Hexagonal WMo3N4 from first principles

The starting structure is that of MoN (P6_3mc), with 1/4 of the Mo replaced by W in one ordered arrangement.

How was it computed?
PBE: plane-wave DFT (VASP), gave the structure
PET-MAD-S 1.6: machine-learned potential, relaxed for itself

Computing times, on virtual CPUs of a shared server
Method | k-points | One run
PBE (VASP) | 6×6×5 | not given
r2SCAN (Quantum ESPRESSO) | 6×6×5 | 2.8 min on 16 CPUs
PET-MAD-S 1.6 | n/a | under 1 s on 1 CPU
One run is the wall time to compute the 16-atom cell from scratch, at fixed geometry with those k-points, plus any analysis of its bands, orbitals and charges, which differs between methods.

A machine-learned potential finds that this structure, once disturbed, distorts and gains at least 6 meV per atom. The density of states is a broadened average over interpolated bands, and can be 20% or more from the value at the Fermi level itself.

Where are the atoms?
The crystal is hexagonal, P63mc (No. 186), with a = 5.750 Å, c = 5.688 Å. Its sites are N 6c (0.1643, 0.3287, 0.248), 2b (2/3, 1/3, 0.221); Mo 6c (0.5110, 0.0220, 0.492); W 2a (0, 0, 0.486).

What does the calculation predict?
Property | PBE | PET-MAD-S 1.6
Formation energy (eV/atom) | −0.376 | −0.486
Volume per atom (Å³) | 10.18 | 10.05
Density of states within 0.4 eV of E_F (states/eV per atom) | 0.40 | n/a

It has no band gap in PBE, and the states at the Fermi level are mainly Mo d. Local-orbital AM05 in the program SIESTA disagrees on the formation energy, giving −0.687 eV/atom.

What is known of its stability?
At 0 K, PET-MAD-S 1.6 finds it unstable, with imaginary vibration at the zone centre (down to 187i cm⁻¹).